Relaxed structures: WMoSSe3

In WMoSSe3, every Mo atom was replaced by V, Hf or Re. Each began in the structure of WMoSSe3, and the atoms and the lattice relaxed within its symmetry.

WHfSSe3 (P3m1), relaxed in PBE+D3(BJ) (GPAW):
{"group": "P3m1", "cell": {"a": 3.414, "c": 12.57}, "sites": [["Hf", "1a", 0, 0, 0.2525], ["S", "1a", 0, 0, 0.6261], ["Se", "1a", 0, 0, 0.8744], ["Se", "1c", "2/3", "1/3", 0.1132], ["Se", "1c", "2/3", "1/3", 0.3909], ["W", "1c", "2/3", "1/3", 0.7429]]}

WVSSe3 (P3m1), held on the lattice of WMoSSe3, spin-polarized, relaxed in PBE+D3(BJ) (GPAW):
{"group": "P3m1", "cell": {"a": 3.241, "c": 12.588}, "sites": [["S", "1a", 0, 0, 0.6208], ["Se", "1a", 0, 0, 0.8785], ["Se", "1c", "2/3", "1/3", 0.1244], ["Se", "1c", "2/3", "1/3", 0.3811], ["V", "1a", 0, 0, 0.253], ["W", "1c", "2/3", "1/3", 0.7423]]}
